Relaxed structures: Ba2ZrMnO6

In Ba2ZrMnO6, every Zr atom was replaced by Ti, Sn, Hf or Ta. Each began in the structure of Ba2ZrMnO6, and the atoms and the lattice relaxed within its symmetry.

Ba2ZrMnO6 (Fm-3m), spin-polarized, not the ground state, relaxed in r2SCAN:
{"group": "Fm-3m", "cell": {"a": 8.075}, "sites": [["Ba", "8c", 0.25, 0.25, 0.25], ["Mn", "4a", 0, 0, 0], ["O", "24e", 0, 0, 0.2395], ["Zr", "4b", 0, 0, 0.5]]}

Ba2ZrMnO6 (Fm-3m), spin-polarized, not the ground state, relaxed in r2SCAN+rVV10:
{"group": "Fm-3m", "cell": {"a": 8.05}, "sites": [["Ba", "8c", 0.25, 0.25, 0.25], ["Mn", "4a", 0, 0, 0], ["O", "24e", 0, 0, 0.2394], ["Zr", "4b", 0, 0, 0.5]]}

Ba2ZrMnO6 (Fm-3m), spin-polarized, not the ground state, relaxed in HISS:
{"group": "Fm-3m", "cell": {"a": 8.019}, "sites": [["Ba", "8c", 0.25, 0.25, 0.25], ["Mn", "4a", 0, 0, 0], ["O", "24e", 0, 0, 0.2391], ["Zr", "4b", 0, 0, 0.5]]}

Ba2TiMnO6 (Fm-3m), spin-polarized, not the ground state, relaxed in r2SCAN:
{"group": "Fm-3m", "cell": {"a": 7.887}, "sites": [["Ba", "8c", 0.25, 0.25, 0.25], ["Mn", "4a", 0, 0, 0], ["O", "24e", 0, 0, 0.2467], ["Ti", "4b", 0, 0, 0.5]]}

Ba2TiMnO6 (Fm-3m), spin-polarized, not the ground state, relaxed in r2SCAN+rVV10:
{"group": "Fm-3m", "cell": {"a": 7.863}, "sites": [["Ba", "8c", 0.25, 0.25, 0.25], ["Mn", "4a", 0, 0, 0], ["O", "24e", 0, 0, 0.2467], ["Ti", "4b", 0, 0, 0.5]]}

Ba2TiMnO6 (Fm-3m), spin-polarized, not the ground state, relaxed in HISS:
{"group": "Fm-3m", "cell": {"a": 7.825}, "sites": [["Ba", "8c", 0.25, 0.25, 0.25], ["Mn", "4a", 0, 0, 0], ["O", "24e", 0, 0, 0.2468], ["Ti", "4b", 0, 0, 0.5]]}

Ba2TiMnO6 (Fm-3m), spin-polarized, not the ground state, relaxed in HSE06:
{"group": "Fm-3m", "cell": {"a": 7.854}, "sites": [["Ba", "8c", 0.25, 0.25, 0.25], ["Mn", "4a", 0, 0, 0], ["O", "24e", 0, 0, 0.2469], ["Ti", "4b", 0, 0, 0.5]]}

Ba2SnMnO6 (Fm-3m), spin-polarized, not the ground state, relaxed in r2SCAN:
{"group": "Fm-3m", "cell": {"a": 8.027}, "sites": [["Ba", "8c", 0.25, 0.25, 0.25], ["Mn", "4a", 0, 0, 0], ["O", "24e", 0, 0, 0.2415], ["Sn", "4b", 0, 0, 0.5]]}

Ba2SnMnO6 (Fm-3m), spin-polarized, not the ground state, relaxed in PBEsol:
{"group": "Fm-3m", "cell": {"a": 7.987}, "sites": [["Ba", "8c", 0.25, 0.25, 0.25], ["Mn", "4a", 0, 0, 0], ["O", "24e", 0, 0, 0.2407], ["Sn", "4b", 0, 0, 0.5]]}

Ba2SnMnO6 (Fm-3m), spin-polarized, not the ground state, relaxed in r2SCAN+rVV10:
{"group": "Fm-3m", "cell": {"a": 8.001}, "sites": [["Ba", "8c", 0.25, 0.25, 0.25], ["Mn", "4a", 0, 0, 0], ["O", "24e", 0, 0, 0.2414], ["Sn", "4b", 0, 0, 0.5]]}

Ba2SnMnO6 (Fm-3m), spin-polarized, not the ground state, relaxed in HISS:
{"group": "Fm-3m", "cell": {"a": 7.958}, "sites": [["Ba", "8c", 0.25, 0.25, 0.25], ["Mn", "4a", 0, 0, 0], ["O", "24e", 0, 0, 0.2412], ["Sn", "4b", 0, 0, 0.5]]}

Ba2SnMnO6 (Fm-3m), spin-polarized, not the ground state, relaxed in HSE06:
{"group": "Fm-3m", "cell": {"a": 7.999}, "sites": [["Ba", "8c", 0.25, 0.25, 0.25], ["Mn", "4a", 0, 0, 0], ["O", "24e", 0, 0, 0.2411], ["Sn", "4b", 0, 0, 0.5]]}

Ba2HfMnO6 (Fm-3m), spin-polarized, not the ground state, relaxed in PBEsol:
{"group": "Fm-3m", "cell": {"a": 7.999}, "sites": [["Ba", "8c", 0.25, 0.25, 0.25], ["Hf", "4b", 0, 0, 0.5], ["Mn", "4a", 0, 0, 0], ["O", "24e", 0, 0, 0.2401]]}

Ba2HfMnO6 (Fm-3m), spin-polarized, not the ground state, relaxed in r2SCAN+rVV10:
{"group": "Fm-3m", "cell": {"a": 8.025}, "sites": [["Ba", "8c", 0.25, 0.25, 0.25], ["Hf", "4b", 0, 0, 0.5], ["Mn", "4a", 0, 0, 0], ["O", "24e", 0, 0, 0.2404]]}

Ba2HfMnO6 (Fm-3m), spin-polarized, not the ground state, relaxed in HISS:
{"group": "Fm-3m", "cell": {"a": 8.005}, "sites": [["Ba", "8c", 0.25, 0.25, 0.25], ["Hf", "4b", 0, 0, 0.5], ["Mn", "4a", 0, 0, 0], ["O", "24e", 0, 0, 0.2397]]}

Ba2HfMnO6 (Fm-3m), spin-polarized, not the ground state, relaxed in HSE06:
{"group": "Fm-3m", "cell": {"a": 8.031}, "sites": [["Ba", "8c", 0.25, 0.25, 0.25], ["Hf", "4b", 0, 0, 0.5], ["Mn", "4a", 0, 0, 0], ["O", "24e", 0, 0, 0.24]]}

Ba2TaMnO6 (Fm-3m), spin-polarized, not the ground state, unstable to distortion according to a learned potential, relaxed in r2SCAN+rVV10:
{"group": "Fm-3m", "cell": {"a": 8.074}, "sites": [["Ba", "8c", 0.25, 0.25, 0.25], ["Mn", "4a", 0, 0, 0], ["O", "24e", 0, 0, 0.2531], ["Ta", "4b", 0, 0, 0.5]]}

Ba2TiMnO6 (Fm-3m), held on the lattice of Ba2ZrMnO6, spin-polarized, relaxed in r2SCAN:
{"group": "Fm-3m", "cell": {"a": 8.075}, "sites": [["Ba", "8c", 0.25, 0.25, 0.25], ["Mn", "4a", 0, 0, 0], ["O", "24e", 0, 0, 0.2472], ["Ti", "4b", 0, 0, 0.5]]}

Ba2TiMnO6 (Fm-3m), held on the lattice of Ba2ZrMnO6, spin-polarized, relaxed in PBEsol:
{"group": "Fm-3m", "cell": {"a": 8.018}, "sites": [["Ba", "8c", 0.25, 0.25, 0.25], ["Mn", "4a", 0, 0, 0], ["O", "24e", 0, 0, 0.2468], ["Ti", "4b", 0, 0, 0.5]]}

Ba2TiMnO6 (Fm-3m), held on the lattice of Ba2ZrMnO6, spin-polarized, relaxed in r2SCAN+rVV10:
{"group": "Fm-3m", "cell": {"a": 8.05}, "sites": [["Ba", "8c", 0.25, 0.25, 0.25], ["Mn", "4a", 0, 0, 0], ["O", "24e", 0, 0, 0.2471], ["Ti", "4b", 0, 0, 0.5]]}

Ba2TiMnO6 (Fm-3m), held on the lattice of Ba2ZrMnO6, spin-polarized, relaxed in HISS:
{"group": "Fm-3m", "cell": {"a": 8.019}, "sites": [["Ba", "8c", 0.25, 0.25, 0.25], ["Mn", "4a", 0, 0, 0], ["O", "24e", 0, 0, 0.2474], ["Ti", "4b", 0, 0, 0.5]]}

Ba2TiMnO6 (Fm-3m), held on the lattice of Ba2ZrMnO6, spin-polarized, relaxed in HSE06:
{"group": "Fm-3m", "cell": {"a": 8.046}, "sites": [["Ba", "8c", 0.25, 0.25, 0.25], ["Mn", "4a", 0, 0, 0], ["O", "24e", 0, 0, 0.2475], ["Ti", "4b", 0, 0, 0.5]]}
